Relaxed structures: NiO8ICl

In NiO8ICl, one O atom in 24 (site 2 of 4) was replaced by N or F. All runs used one cell of 33 atoms, in which the atoms and the lattice relaxed.

NiO8ICl (R3), spin-polarized, relaxed in rVV10:
{"group": "R3", "cell": {"a": 4.979, "c": 21.817}, "sites": [["Cl", "3a", 0, 0, 0.2515], ["I", "3a", 0, 0, 0.7509], ["Ni", "3a", 0, 0, 0.9966], ["O", "3a", 0, 0, 0.1856], ["O", "3a", 0, 0, 0.8327], ["O", "9b", 0.0025, 0.6838, 0.0527], ["O", "9b", 0.0569, 0.3772, 0.9416]]}

N substituting for O (site 2 of 4) in NiO8ICl (R3), 1 in 24, spin-polarized, relaxed in r2SCAN+rVV10:
33
Lattice="2.5187 -1.4145 -7.1869 -0.0081 -8.5103 0.0005 -7.4035 4.2479 0.0464" pbc="T T T"
O -1.526 -5.651 -6.054
O 0.849 -4.323 -6.051
O 0.936 -1.407 -6.055
O 0.809 -7.038 -6.026
O -4.083 -4.327 -6.008
O -1.649 -2.778 -6.039
O -3.996 -1.408 -5.989
O -1.619 -0.067 -6.009
O -4.117 1.459 -5.975
I -2.412 -4.253 -5.37
I 0.054 -0.01 -5.372
I -4.899 -0.012 -5.321
O -2.364 -4.25 -3.623
O 0.077 -0.056 -3.622
O -4.94 -0.027 -3.574
O 0.003 -5.703 -3.162
N -4.83 -5.53 -3.201
O -2.472 -1.401 -3.158
Cl -4.956 -5.655 -1.718
Cl -0.005 -5.688 -1.75
Cl -2.477 -1.416 -1.746
O -0.752 -4.525 -1.255
O -3.103 -2.651 -1.257
O -0.639 -6.906 -1.237
O -3.571 -5.65 -1.193
O -5.736 -4.52 -1.173
O -6.034 -1.365 -1.196
O -1.102 -1.354 -1.24
O -3.228 -0.269 -1.23
O -5.599 1.627 -1.209
Ni -2.464 -4.252 -0.1
Ni -4.959 0.008 -0.063
Ni -0.003 -0.017 -0.077

N substituting for O (site 2 of 4) in NiO8ICl (R3), 1 in 24, spin-polarized, relaxed in rVV10 (doubtful):
33
Lattice="2.536 -1.4267 -7.3247 0.0072 -8.5877 0.0068 -7.4701 4.2999 0.0388" pbc="T T T"
O -1.54 -5.73 -6.172
O 0.825 -4.35 -6.188
O -1.634 -2.768 -6.168
O 0.952 -1.449 -6.199
O 0.848 -7.068 -6.133
O -4.144 -4.347 -6.131
O -4.019 -1.437 -6.113
O -1.658 -0.044 -6.133
O -4.133 1.507 -6.102
I -2.427 -4.275 -5.465
I 0.062 -0.013 -5.471
I -4.948 0 -5.427
O -2.387 -4.277 -3.68
O 0.104 -0.077 -3.683
O -4.995 -0.008 -3.643
N -4.882 -5.595 -3.255
O 0.002 -5.755 -3.214
O -2.493 -1.413 -3.222
Cl -4.984 -5.699 -1.77
Cl 0 -5.736 -1.777
Cl -2.496 -1.427 -1.783
O -0.653 -6.978 -1.253
O -0.759 -4.543 -1.275
O -3.152 -2.682 -1.285
O -1.087 -1.381 -1.276
O -3.25 -0.241 -1.265
O -3.545 -5.674 -1.23
O -5.786 -4.519 -1.22
O -6.061 -1.365 -1.23
O -5.652 1.635 -1.211
Ni -2.496 -4.305 -0.065
Ni 0.015 -0.019 -0.062
Ni -4.992 0.03 -0.044
